Relaxed structures: ZrGeO4

In ZrGeO4, one Ge atom in 10 was replaced by Li or P. All runs used one cell of 60 atoms, in which the atoms and the lattice relaxed.

Li substituting for Ge in ZrGeO4 (I41/a), 1 in 10, spin-polarized, relaxed in r2SCAN (our DFT code):
{"group": "I-4", "cell": {"a": 10.942, "c": 10.56}, "sites": [["Ge", "2c", 0, 0.5, 0.25], ["Ge", "8g", 0.0967, 0.8002, 0.7505], ["Ge", "8g", 0.0996, 0.3004, 0.4991], ["Li", "2a", 0, 0, 0], ["O", "8g", 0.01, 0.1523, 0.0844], ["O", "8g", 0.0182, 0.6374, 0.1669], ["O", "8g", 0.0414, 0.686, 0.4178], ["O", "8g", 0.0433, 0.1857, 0.8324], ["O", "8g", 0.0587, 0.114, 0.33], ["O", "8g", 0.0595, 0.6147, 0.918], ["O", "8g", 0.084, 0.6594, 0.6694], ["O", "8g", 0.0853, 0.1596, 0.5814], ["O", "8g", 0.2107, 0.2372, 0.1662], ["O", "8g", 0.2156, 0.7403, 0.0827], ["Zr", "2b", 0, 0, 0.5], ["Zr", "2d", 0, 0.5, 0.75], ["Zr", "8g", 0.099, 0.3009, 0.0002], ["Zr", "8g", 0.0992, 0.7978, 0.2488]]}

Li substituting for Ge in ZrGeO4 (I41/a), 1 in 10, spin-polarized, relaxed in PBEsol (our DFT code):
{"group": "I-4", "cell": {"a": 10.93, "c": 10.499}, "sites": [["Ge", "2c", 0, 0.5, 0.25], ["Ge", "8g", 0.097, 0.7998, 0.7508], ["Ge", "8g", 0.099, 0.3005, 0.4993], ["Li", "2a", 0, 0, 0], ["O", "8g", 0.0133, 0.1524, 0.0876], ["O", "8g", 0.0198, 0.6373, 0.1651], ["O", "8g", 0.0422, 0.6856, 0.416], ["O", "8g", 0.0435, 0.1851, 0.8344], ["O", "8g", 0.0588, 0.1146, 0.332], ["O", "8g", 0.0589, 0.6156, 0.9165], ["O", "8g", 0.0832, 0.6588, 0.6678], ["O", "8g", 0.0843, 0.1589, 0.5831], ["O", "8g", 0.2127, 0.2392, 0.1671], ["O", "8g", 0.2163, 0.7412, 0.0824], ["Zr", "2b", 0, 0, 0.5], ["Zr", "2d", 0, 0.5, 0.75], ["Zr", "8g", 0.0979, 0.7983, 0.2473], ["Zr", "8g", 0.0983, 0.2997, 0.0021]]}

Li substituting for Ge in ZrGeO4 (I41/a), 1 in 10, spin-polarized, relaxed in N12 (VASP):
{"group": "I-4", "cell": {"a": 10.874, "c": 10.477}, "sites": [["Ge", "2c", 0, 0.5, 0.25], ["Ge", "8g", 0.0967, 0.8001, 0.7506], ["Ge", "8g", 0.0993, 0.3005, 0.4992], ["Li", "2a", 0, 0, 0], ["O", "8g", 0.0108, 0.1531, 0.0856], ["O", "8g", 0.0186, 0.6375, 0.1667], ["O", "8g", 0.0419, 0.6859, 0.4175], ["O", "8g", 0.0437, 0.1858, 0.8327], ["O", "8g", 0.0585, 0.1141, 0.3304], ["O", "8g", 0.0592, 0.6149, 0.9179], ["O", "8g", 0.0837, 0.6591, 0.6692], ["O", "8g", 0.0849, 0.1593, 0.5816], ["O", "8g", 0.2113, 0.2378, 0.1666], ["O", "8g", 0.2158, 0.7406, 0.0825], ["Zr", "2b", 0, 0, 0.5], ["Zr", "2d", 0, 0.5, 0.75], ["Zr", "8g", 0.0988, 0.7979, 0.2483], ["Zr", "8g", 0.0988, 0.3004, 0.0007]]}

Li substituting for Ge in ZrGeO4 (I41/a), 1 in 10, spin-polarized, relaxed in r2SCAN+rVV10 (our DFT code):
{"group": "I-4", "cell": {"a": 10.919, "c": 10.527}, "sites": [["Ge", "2c", 0, 0.5, 0.25], ["Ge", "8g", 0.0967, 0.8002, 0.7504], ["Ge", "8g", 0.0996, 0.3005, 0.499], ["Li", "2a", 0, 0, 0], ["O", "8g", 0.0101, 0.1516, 0.0845], ["O", "8g", 0.0184, 0.6374, 0.1665], ["O", "8g", 0.0415, 0.6859, 0.4175], ["O", "8g", 0.0432, 0.1857, 0.8326], ["O", "8g", 0.0587, 0.1141, 0.3305], ["O", "8g", 0.0596, 0.6149, 0.9177], ["O", "8g", 0.084, 0.6594, 0.6689], ["O", "8g", 0.0852, 0.1597, 0.5817], ["O", "8g", 0.2107, 0.2372, 0.166], ["O", "8g", 0.2158, 0.7403, 0.083], ["Zr", "2b", 0, 0, 0.5], ["Zr", "2d", 0, 0.5, 0.75], ["Zr", "8g", 0.099, 0.3007, 0.0002], ["Zr", "8g", 0.0993, 0.7978, 0.2489]]}

Li substituting for Ge in ZrGeO4 (I41/a), 1 in 10, spin-polarized, relaxed in HSE06 (our DFT code):
{"group": "I-4", "cell": {"a": 10.916, "c": 10.528}, "sites": [["Ge", "2c", 0, 0.5, 0.25], ["Ge", "8g", 0.0966, 0.8002, 0.7503], ["Ge", "8g", 0.0999, 0.3005, 0.4988], ["Li", "2a", 0, 0, 0], ["O", "8g", 0.0082, 0.1522, 0.0824], ["O", "8g", 0.0179, 0.6379, 0.167], ["O", "8g", 0.0415, 0.686, 0.418], ["O", "8g", 0.0438, 0.1862, 0.8315], ["O", "8g", 0.058, 0.114, 0.3293], ["O", "8g", 0.0594, 0.6147, 0.9181], ["O", "8g", 0.0839, 0.6592, 0.6692], ["O", "8g", 0.0854, 0.1594, 0.5808], ["O", "8g", 0.2104, 0.2369, 0.1653], ["O", "8g", 0.2158, 0.7403, 0.0834], ["Zr", "2b", 0, 0, 0.5], ["Zr", "2d", 0, 0.5, 0.75], ["Zr", "8g", 0.0996, 0.3016, 0.9992], ["Zr", "8g", 0.1003, 0.7976, 0.2497]]}

P substituting for Ge in ZrGeO4 (I41/a), 1 in 10, spin-polarized, relaxed in r2SCAN (our DFT code):
{"group": "I-4", "cell": {"a": 10.906, "c": 10.587}, "sites": [["Ge", "2c", 0, 0.5, 0.25], ["Ge", "8g", 0.0988, 0.7996, 0.749], ["Ge", "8g", 0.0995, 0.3007, 0.4992], ["O", "8g", 0.0107, 0.6559, 0.1662], ["O", "8g", 0.0177, 0.1203, 0.0766], ["O", "8g", 0.0415, 0.6824, 0.4178], ["O", "8g", 0.0433, 0.1903, 0.829], ["O", "8g", 0.0582, 0.115, 0.3299], ["O", "8g", 0.0588, 0.615, 0.9188], ["O", "8g", 0.0839, 0.6591, 0.6666], ["O", "8g", 0.0842, 0.1592, 0.5794], ["O", "8g", 0.2147, 0.7407, 0.0824], ["O", "8g", 0.2157, 0.2378, 0.166], ["P", "2a", 0, 0, 0], ["Zr", "2b", 0, 0, 0.5], ["Zr", "2d", 0, 0.5, 0.75], ["Zr", "8g", 0.0995, 0.2992, 0.9996], ["Zr", "8g", 0.1028, 0.8001, 0.2508]]}

P substituting for Ge in ZrGeO4 (I41/a), 1 in 10, spin-polarized, relaxed in PBEsol (our DFT code):
{"group": "I-4", "cell": {"a": 10.892, "c": 10.53}, "sites": [["Ge", "2c", 0, 0.5, 0.25], ["Ge", "8g", 0.0989, 0.7995, 0.7486], ["Ge", "8g", 0.0993, 0.3008, 0.4991], ["O", "8g", 0.0116, 0.6563, 0.1648], ["O", "8g", 0.0183, 0.1211, 0.0775], ["O", "8g", 0.0422, 0.6814, 0.4163], ["O", "8g", 0.044, 0.1899, 0.8299], ["O", "8g", 0.0573, 0.1158, 0.3309], ["O", "8g", 0.0582, 0.6158, 0.9174], ["O", "8g", 0.083, 0.6583, 0.6651], ["O", "8g", 0.0834, 0.1585, 0.5805], ["O", "8g", 0.2158, 0.7414, 0.0835], ["O", "8g", 0.2162, 0.2386, 0.165], ["P", "2a", 0, 0, 0], ["Zr", "2b", 0, 0, 0.5], ["Zr", "2d", 0, 0.5, 0.75], ["Zr", "8g", 0.0993, 0.299, 0.9996], ["Zr", "8g", 0.1029, 0.8001, 0.2506]]}

P substituting for Ge in ZrGeO4 (I41/a), 1 in 10, spin-polarized, relaxed in N12 (VASP):
{"group": "I-4", "cell": {"a": 10.835, "c": 10.505}, "sites": [["Ge", "2c", 0, 0.5, 0.25], ["Ge", "8g", 0.0988, 0.7996, 0.749], ["Ge", "8g", 0.0995, 0.3008, 0.4991], ["O", "8g", 0.0111, 0.6564, 0.1657], ["O", "8g", 0.0179, 0.1202, 0.0764], ["O", "8g", 0.0418, 0.682, 0.4175], ["O", "8g", 0.0438, 0.1903, 0.829], ["O", "8g", 0.0578, 0.1152, 0.3298], ["O", "8g", 0.0585, 0.6153, 0.9185], ["O", "8g", 0.0837, 0.6587, 0.6664], ["O", "8g", 0.084, 0.1588, 0.5793], ["O", "8g", 0.2149, 0.7412, 0.0825], ["O", "8g", 0.2157, 0.2383, 0.1659], ["P", "2a", 0, 0, 0], ["Zr", "2b", 0, 0, 0.5], ["Zr", "2d", 0, 0.5, 0.75], ["Zr", "8g", 0.0995, 0.2992, 0.9995], ["Zr", "8g", 0.1029, 0.8002, 0.2508]]}

P substituting for Ge in ZrGeO4 (I41/a), 1 in 10, spin-polarized, relaxed in r2SCAN+rVV10 (our DFT code):
{"group": "I-4", "cell": {"a": 10.885, "c": 10.55}, "sites": [["Ge", "2c", 0, 0.5, 0.25], ["Ge", "8g", 0.0988, 0.7996, 0.7489], ["Ge", "8g", 0.0994, 0.3007, 0.4992], ["O", "8g", 0.0107, 0.6555, 0.1661], ["O", "8g", 0.0177, 0.1205, 0.0769], ["O", "8g", 0.0416, 0.6825, 0.4175], ["O", "8g", 0.0432, 0.1903, 0.8294], ["O", "8g", 0.0582, 0.1151, 0.3302], ["O", "8g", 0.0588, 0.615, 0.9185], ["O", "8g", 0.0839, 0.659, 0.6662], ["O", "8g", 0.0841, 0.1592, 0.5798], ["O", "8g", 0.2147, 0.7407, 0.0827], ["O", "8g", 0.2157, 0.2378, 0.1657], ["P", "2a", 0, 0, 0], ["Zr", "2b", 0, 0, 0.5], ["Zr", "2d", 0, 0.5, 0.75], ["Zr", "8g", 0.0995, 0.2992, 0.9996], ["Zr", "8g", 0.1028, 0.8001, 0.2508]]}

P substituting for Ge in ZrGeO4 (I41/a), 1 in 10, spin-polarized, relaxed in HSE06 (our DFT code):
{"group": "I-4", "cell": {"a": 10.883, "c": 10.549}, "sites": [["Ge", "2c", 0, 0.5, 0.25], ["Ge", "8g", 0.0988, 0.7996, 0.749], ["Ge", "8g", 0.0996, 0.3008, 0.4991], ["O", "8g", 0.0106, 0.6574, 0.1656], ["O", "8g", 0.0179, 0.1202, 0.0765], ["O", "8g", 0.0416, 0.6823, 0.4177], ["O", "8g", 0.0435, 0.1903, 0.8291], ["O", "8g", 0.058, 0.1149, 0.3299], ["O", "8g", 0.0586, 0.615, 0.9187], ["O", "8g", 0.0839, 0.6589, 0.6666], ["O", "8g", 0.0841, 0.1591, 0.5793], ["O", "8g", 0.215, 0.741, 0.0824], ["O", "8g", 0.2159, 0.2379, 0.1659], ["P", "2a", 0, 0, 0], ["Zr", "2b", 0, 0, 0.5], ["Zr", "2d", 0, 0.5, 0.75], ["Zr", "8g", 0.0995, 0.2993, 0.9995], ["Zr", "8g", 0.103, 0.8002, 0.2509]]}
